Computed properties of TiWSi4 (F222)

The starting structure is that of TiSi2 (Fddd), with 1/2 of the Ti replaced by W in one ordered arrangement.

Structure relaxed by PBEsol in a DFT program. Relaxed separately: the machine-learned potential PET-MAD-S 1.6 and r2SCAN.

Computing times, on virtual CPUs of a shared Intel Xeon (Granite Rapids) server
Method | k-points | One run
PBEsol | 10×10×10 | 96 s on 1 CPU
r2SCAN | 10×10×10 | 2.2 min on 1 CPU
PET-MAD-S 1.6 | n/a | under 1 s on 1 CPU
One run is the wall time to compute the 6-atom cell from scratch, at fixed geometry with those k-points, plus any analysis of its bands, orbitals and charges, which differs between methods.

The density of states is a broadened average over interpolated bands, and can be 20% or more from the value at the Fermi level itself.

The crystal is orthorhombic (F222). Its primitive cell in fractional coordinates:
a, b, c = 5.912, 4.855, 4.71 Å; α, β, γ = 76.34°, 52.93°, 50.73°
Si 0.8402 0.1598 0.8402
Si 0.1598 0.8402 0.1598
Si 0.0977 0.4023 0.0977
Si 0.4023 0.0977 0.4023
Ti 0.75 0.75 0.75
W 0.5 0.5 0.5

Property | PBEsol | PET-MAD-S 1.6 | r2SCAN
Formation energy (eV/atom) | −0.537 | −0.388 | −0.396
Volume per atom (Å³) | 13.53 | 13.50 | 13.66
Bulk modulus (GPa) | n/a | 172 | n/a
Density of states at E_F (states/eV per atom) | 0.33 | n/a | 0.27

It has no band gap in PBEsol, and the states at the Fermi level are mainly Ti d and W d.

At 0 K, PET-MAD-S 1.6 finds no imaginary vibration in a supercell of 48 atoms.